Crystal record: Ti2Al2WRu3 (P4mm)

Ti2Al2WRu3 was built from Ti4WRu3 (P4/mmm) by making a 2 + 2 superlattice of Ti and Ta (001) planes, then replacing Ta by Al.

The geometry is from r2SCAN (our DFT code, 500 eV cutoff) under symmetry constraints. Single-point runs followed with RPA@r2SCAN (VASP). Values from the hybrid HSE06 (our DFT code) and PBEsol (our DFT code) follow a separate relaxation.

Computing times, on virtual CPUs of a shared AMD EPYC server
Method | k-points | One run
r2SCAN (our DFT code) | 11×11×3 | 47 s on 1 CPU
PBEsol (our DFT code) | 11×11×3 | 30 s on 1 CPU
rMS-RPBEl (VASP) | 11×11×3 | not given
r2SCAN+SOC (our DFT code) | 11×11×3 | 1.9 min on 1 CPU
HSE06 (our DFT code) | 9×9×3 | 53 s on 4 CPUs
RPA@r2SCAN (VASP) | n/a | not given
One run is the wall time to compute the 8-atom cell from scratch, at fixed geometry with those k-points, plus any analysis of its bands, orbitals and charges, which differs between methods. The RPA's time for a cell covers about twenty starts of its program, on the primitive cell and several k-meshes, which count as one run.

A machine-learned potential finds that this structure, once disturbed, distorts and gains at least 20 meV per atom. The RPA's numerical error is about 5 meV per atom in a crystal with a clear gap and 15 in one without, or at times three times that, so it doesn't resolve smaller differences. HSE06 tends to make a metal's bands too wide and its moments too large, so a GGA is often nearer to measurement. The density of states is a broadened average over interpolated bands, and can be 20% or more from the value at the Fermi level itself.

The crystal is tetragonal (P4mm). Its primitive cell in POSCAR format:
Ti2Al2WRu3
1.0
3.0312 0 0
0 3.0312 0
0 0 12.478
Al Ti Ru W
2 2 3 1
Direct
0 0 0.1475
0 0 0.3736
0 0 0.8608
0 0 0.6128
0.5 0.5 0.4988
0.5 0.5 0.2573
0.5 0.5 0.7432
0.5 0.5 0.006

Property | r2SCAN | HSE06 | PBEsol | RPA@r2SCAN
Formation energy (eV/atom) | −0.552 | −0.657 | −0.485 | −0.477
Volume per atom (Å³) | 14.33 | 14.23 | 14.12 | n/a
Bulk modulus (GPa) | 215 | 224 | 218 | n/a
Density of states at E_F (states/eV per atom) | 0.60 | 0.34 | 0.68 | n/a
Shear modulus (GPa) | 85 | 112 | 84 | n/a
Debye temperature from elasticity (K) | 418 | 477 | 414 | n/a
Highest phonon at Γ (cm⁻¹) | n/a | 404 | 372 | n/a

It has no band gap in r2SCAN, and the states at the Fermi level are mainly W d, Ru d and Ti d. It has none in HSE06 either.

At 0 K, PBEsol finds no imaginary vibration at the zone centre.